Orthorhombic Sn2H6Cl5SeTa from first principles

Sn2H6Cl5SeTa was derived from C2H6Cl5SeTa (Cmc21) by replacing C by Sn.

Structure relaxed by HSE06+D3 in the program VASP. Also run on that structure: r2SCAN+D3(BJ)+SOC (our DFT code) and the hybrid PBEsol0+SOC (our DFT code). Relaxed separately: r2SCAN+D3(BJ) (our DFT code).

Computing times, on virtual CPUs of a shared AMD EPYC server
Method | k-points | One run
HSE06+D3 (VASP) | 2×2×2 | not given
r2SCAN+D3(BJ) (our DFT code) | 3×3×2 | 63 s on 2 CPUs
r2SCAN+D3(BJ)+SOC (our DFT code) | 3×3×2 | 58 s on 6 CPUs
TASK (GPAW) | 3×3×2 | not given
PBEsol0+SOC (our DFT code) | 2×2×1 | 1.7 min on 6 CPUs
One run is the wall time to compute the 30-atom cell from scratch, at fixed geometry with those k-points, plus any analysis of its bands, orbitals and charges, which differs between methods. Semilocal runs correct the energies, forces and stresses of HSE06+D3 (VASP) for a coarse k-mesh, and a single run's time leaves them out.

HSE06+D3 (VASP): In tests on layered crystals, this functional mostly had a layer's own lattice within 1%, but put the layers 2 to 3% too far apart. PBEsol0 is a global hybrid on PBEsol. The HSE06+D3 k-mesh is coarse, which can put its gap about 0.05 eV off.

Orthorhombic, Cmc21 (No. 36), with a = 8.986 Å, b = 14.027 Å, c = 11.133 Å
H 8b (0.166, 0.3753, 0.1129), 8b (0.129, 0.0729, 0.4274), 8b (0.312, 0.0676, 0.0355)
Sn 8b (0.290, 0.0491, 0.4997)
Cl 4a (0, 0.0669, 0.7407), 8b (0.243, 0.2561, 0.3037), 4a (0, 0.1922, 0.0010), 4a (0, 0.7280, 0.0962)
Se 4a (0, 0.5776, 0.3429)
Ta 4a (0, 0.2263, 0.7968)

Ta has 5 Cl at 2.32 and 1 Se at 2.80 Å; Sn has 3 H at 1.69 to 1.70 and 1 Se at 2.60 Å.

At 0 K, rVV10 in our DFT code finds a vibration that is very soft or unstable.

Band gap (eV): HSE06+D3 gives 3.43, r2SCAN+D3(BJ) gives 2.64, r2SCAN+D3(BJ)+SOC gives 2.63, PBEsol0+SOC gives 4.01
Formation energy (eV/atom): r2SCAN+D3(BJ) gives −0.577
Volume per atom (Å³): HSE06+D3 gives 23.39, r2SCAN+D3(BJ) gives 21.82
Harmonic-mean hole mass (m_e): r2SCAN+D3(BJ) gives 3.22

In HSE06+D3 the valence edge is mainly Se p and Cl p; the conduction edge is mainly Ta d.